Relaxed structures: WMo3Te8

In WMo3Te8, one Mo atom in 9 (site 2 of 2) was replaced by Al, V or In. All runs used one cell of 36 atoms, in which the atoms and the lattice relaxed.

Al substituting for Mo (site 2 of 2) in WMo3Te8 (P-6m2), 1 in 9, relaxed in rev-vdW-DF2 (VASP):
{"group": "P-62m", "cell": {"a": 6.147, "c": 28.196}, "sites": [["Al", "1a", 0, 0, 0], ["Mo", "2c", "1/3", "2/3", 0], ["Mo", "6i", 0, 0.6662, 0.2507], ["Te", "2e", 0, 0, 0.1865], ["Te", "2e", 0, 0, 0.3148], ["Te", "4h", "1/3", "2/3", 0.1864], ["Te", "4h", "1/3", "2/3", 0.3149], ["Te", "6i", 0, 0.658, 0.0659], ["Te", "6i", 0, 0.6667, 0.4355], ["W", "1b", 0, 0, 0.5], ["W", "2d", "1/3", "2/3", 0.5]]}

V substituting for Mo (site 2 of 2) in WMo3Te8 (P-6m2), 1 in 9, spin-polarized, relaxed in rev-vdW-DF2 (VASP):
{"group": "P-62m", "cell": {"a": 6.136, "c": 27.927}, "sites": [["Mo", "2c", "1/3", "2/3", 0], ["Mo", "6i", 0, 0.6662, 0.2479], ["Te", "2e", 0, 0, 0.1832], ["Te", "2e", 0, 0, 0.3127], ["Te", "4h", "1/3", "2/3", 0.1829], ["Te", "4h", "1/3", "2/3", 0.3128], ["Te", "6i", 0, 0.6667, 0.4348], ["Te", "6i", 0, 0.6713, 0.0639], ["V", "1a", 0, 0, 0], ["W", "1b", 0, 0, 0.5], ["W", "2d", "1/3", "2/3", 0.5]]}

In substituting for Mo (site 2 of 2) in WMo3Te8 (P-6m2), 1 in 9, relaxed in rev-vdW-DF2 (VASP) (doubtful):
{"group": "P-62m", "cell": {"a": 6.181, "c": 28.182}, "sites": [["In", "1a", 0, 0, 0], ["Mo", "2c", "1/3", "2/3", 0], ["Mo", "6i", 0, 0.6676, 0.2517], ["Te", "2e", 0, 0, 0.1872], ["Te", "2e", 0, 0, 0.3157], ["Te", "4h", "1/3", "2/3", 0.1878], ["Te", "4h", "1/3", "2/3", 0.3155], ["Te", "6i", 0, 0.6347, 0.0683], ["Te", "6i", 0, 0.6666, 0.4358], ["W", "1b", 0, 0, 0.5], ["W", "2d", "1/3", "2/3", 0.5]]}
